Computed properties of Ag3TeS3Cl (R3m)

This crystal was derived from Cu3TeS3Cl (R3m) by replacing Cu by Ag.

The geometry is from PBE (GPAW, 550 eV cutoff) under symmetry constraints. Single-point runs followed with rSCAN (GPAW). Values from the machine-learned potential PET-OMat-S+D3(BJ) follow a separate relaxation.

Computing times, on virtual CPUs of a shared server
Method | k-points | One run
PBE (GPAW) | 5×5×5 | 1.7 min on 2 CPUs
rSCAN (GPAW) | 5×5×5 | 4.3 min on 2 CPUs
PET-OMat-S+D3(BJ) | n/a | under 1 s on 1 CPU
One run is the wall time to compute the 8-atom cell from scratch, at fixed geometry with those k-points, plus any analysis of its bands, orbitals and charges, which differs between methods.

Spin-orbit coupling is left out of the properties listed below, though the crystal holds Te. The formation energy's elemental references include the S8 molecule.

The crystal is trigonal (R3m). Its primitive cell in JSON:
{"lattice_angstrom": [[3.9441, 2.2772, 3.8283], [-3.9441, 2.2772, 3.8283], [0.0, -4.5543, 3.8283]], "species": ["S", "S", "S", "Cl", "Ag", "Ag", "Ag", "Te"], "fractional": [[0.0157, 0.0157, 0.5518], [0.5518, 0.0157, 0.0157], [0.0157, 0.5518, 0.0157], [0.4313, 0.4313, 0.4313], [0.2209, 0.8097, 0.2209], [0.8097, 0.2209, 0.2209], [0.2209, 0.2209, 0.8097], [0.7613, 0.7613, 0.7613]]}

Te has 3 S at 2.40 Å.

At 0 K, PET-OMat-S+D3(BJ) finds a vibration that is very soft or unstable.

Property | Method and value
Band gap (eV) | PBE gives 1.07, rSCAN gives 1.42
Formation energy (eV/atom) | PBE gives −0.178, PET-OMat-S+D3(BJ) gives −0.224
Volume per atom (Å³) | PBE gives 25.79, PET-OMat-S+D3(BJ) gives 24.21
Bulk modulus (GPa) | PET-OMat-S+D3(BJ) gives 41
Harmonic-mean electron mass (m_e) | PBE gives 0.249
Harmonic-mean hole mass (m_e) | PBE gives 1.01

In PBE the gap is indirect; the valence edge is mainly S p and Ag d.